Computed properties of VIr2Co (Pmmn)

VIr2Co was modelled from CrIr2Co (Pmmn) by replacing Cr by V.

How was it computed?
Structure relaxed by PBEsol in the program VASP. Also run on that structure: r2SCAN (GPAW) and MS-PBEl (VASP). Relaxed separately: the machine-learned potential PET-OMat-S.

Computing times, on virtual CPUs of a shared AMD EPYC server
Method | k-points | One run
PBEsol (VASP) | 9×7×9 | not given
r2SCAN (GPAW) | 9×7×9 | 4.1 min on 8 CPUs
MS-PBEl (VASP) | 9×7×9 | not given
PET-OMat-S | n/a | under 1 s on 1 CPU
PBEsol+DMFT (w2dynamics) | 8×8×6 | not given
One run is the wall time to compute the 8-atom cell from scratch, at fixed geometry with those k-points, plus any analysis of its bands, orbitals and charges, which differs between methods. DMFT's k-points and times are for primitive cells, which can have fewer atoms, and one run covers its bands and all the iterations of its loop.

The properties listed below are for a state with no moment on Co. MS-PBEl is a meta-GGA “made simple”, meant for molecules on metals. The density of states is a broadened average over interpolated bands, and can be 20% or more from the value at the Fermi level itself.

What does the calculation predict?
Property | Method and value
Formation energy (eV/atom) | PBEsol gives −0.395, PET-OMat-S gives −0.381
Volume per atom (Å³) | PBEsol gives 12.65, PET-OMat-S gives 13.12
Bulk modulus (GPa) | PET-OMat-S gives 268
Density of states at E_F (states/eV per atom) | PBEsol gives 0.84, r2SCAN gives 0.75, MS-PBEl gives 0.70

It has no band gap in PBEsol, and the states at the Fermi level are mainly Co d and Ir d. Dynamical mean-field theory (PBEsol+DMFT in w2dynamics; U = 7.3 eV and J = 0.88 eV on Co d; U = 4.9 eV and J = 0.64 eV on V d) describes the paramagnet at 600 K. Such results depend on U and J. The paramagnet is a Fermi liquid. It has a mass enhancement of 1.3 and no large unscreened d moment.

What is known of its stability?
At 0 K, PET-OMat-S finds no imaginary vibration in a supercell of 64 atoms.

Where are the atoms?
Orthorhombic, Pmmn (No. 59, origin choice 1), with a = 4.172 Å, b = 5.349 Å, c = 4.536 Å
V 2a (0, 0, 0.836)
Co 2b (1/2, 0, 0.166)
Ir 4e (0, 0.247, 0.319)